Relaxed structures: TiNbO4

Shear strain was applied to TiNbO4 between [001] and [010]. The strain is the decrease of the right angle between them, in hundredths of a radian. Indices refer to the conventional cell of the ordered crystal (Cmmm). On the tetragonal axes of the simpler crystal in which Ti and Nb aren't told apart, [001] is of the type <001> and [010] is of the type <110>. Only the atoms relaxed in the strained cells.

TiNbO4 (Cmmm), +1.5% shear strain between [001] and [010], relaxed in PBEsol (VASP):
{"group": "C2/m", "cell": {"a": 6.756, "b": 6.621, "c": 2.956, "beta": 90.86}, "sites": [["Nb", "2d", 0, 0.5, 0.5], ["O", "4h", 0, 0.1968, 0.5], ["O", "4i", 0.2057, 0.5, 0.0054], ["Ti", "2a", 0, 0, 0]]}

TiNbO4 (Cmmm), +3% shear strain between [001] and [010], relaxed in PBEsol (VASP):
{"group": "C2/m", "cell": {"a": 6.756, "b": 6.621, "c": 2.956, "beta": 91.72}, "sites": [["Nb", "2d", 0, 0.5, 0.5], ["O", "4h", 0, 0.1969, 0.5], ["O", "4i", 0.2057, 0.5, 0.0108], ["Ti", "2a", 0, 0, 0]]}

TiNbO4 (Cmmm), +4.5% shear strain between [001] and [010], relaxed in PBEsol (VASP):
{"group": "C2/m", "cell": {"a": 6.757, "b": 6.621, "c": 2.956, "beta": 92.58}, "sites": [["Nb", "2d", 0, 0.5, 0.5], ["O", "4h", 0, 0.1969, 0.5], ["O", "4i", 0.2057, 0.5, 0.0161], ["Ti", "2a", 0, 0, 0]]}
